Crystal record: Li2SnTe3 (Cm)

Li2SnTe3 was derived from Cu2GeTe3 (Imm2) by replacing Cu by Li, then replacing Ge by Sn, then rearranging the Li and Sn atoms into a pattern of space group Cm.

We optimised the atoms and lattice with plane-wave HSE06 in VASP, keeping the symmetry. We then ran SCAN (GPAW) on the result. For comparison we relaxed it with r2SCAN (VASP) and the machine-learned potential SevenNet-0.

Computing times, on virtual CPUs of a shared Intel Xeon server
Method | k-points | One run
HSE06 (VASP) | 2×2×2 | not given
r2SCAN (VASP) | 4×4×3 | not given
SCAN (GPAW) | 4×4×3 | 8.9 min on 4 CPUs
MN15-L (VASP) | 4×4×3 | not given
SevenNet-0 | n/a | under 1 s on 1 CPU
One run is the wall time to compute the 12-atom cell from scratch, at fixed geometry with those k-points, plus any analysis of its bands, orbitals and charges, which differs between methods. Semilocal runs correct the energies, forces and stresses of HSE06 (VASP) for a coarse k-mesh, and a single run's time leaves them out.

An atom moved by 0.8 Å as the cell relaxed, so its bonds may not be those that it was built with. Spin-orbit coupling is left out of the properties listed below, though the crystal holds Te. The HSE06 k-mesh is coarse, which can put its gap about 0.05 eV off.

Property | Method and value
Band gap (eV) | HSE06 gives 0.66, r2SCAN gives 0.35, SCAN gives 0.28
Formation energy (eV/atom) | HSE06 gives −0.594, r2SCAN gives −0.617, SevenNet-0 gives −0.555
Volume per atom (Å³) | HSE06 gives 32.37, r2SCAN gives 32.26, SevenNet-0 gives 32.66
Bulk modulus (GPa) | SevenNet-0 gives 18
Harmonic-mean hole mass (m_e) | r2SCAN gives 0.52

In HSE06 the valence edge is mainly Te p; the conduction edge is mainly Te p and Sn s.

At 0 K, SevenNet-0 finds no imaginary vibration at the zone centre. In HSE06 another ordering, of space group Cc, lies 89 meV/atom lower.

Monoclinic, Cm (No. 8), with a = 7.836 Å, b = 13.656 Å, c = 7.644 Å, β = 108.3°
Li 2a (0.130, 0, 0.471), 2a (0.696, 0, 0.059), 4b (0.145, 0.3353, 0.452)
Sn 4b (0.188, 0.1669, 0.022)
Te 4b (0.286, 0.1648, 0.391), 4b (0.307, 0.3277, 0.856), 2a (0.790, 0, 0.420), 2a (0.302, 0, 0.868)

Li has 4 Te at 2.56 to 3.09 Å; Sn has 4 Te at 2.68 to 2.86 Å.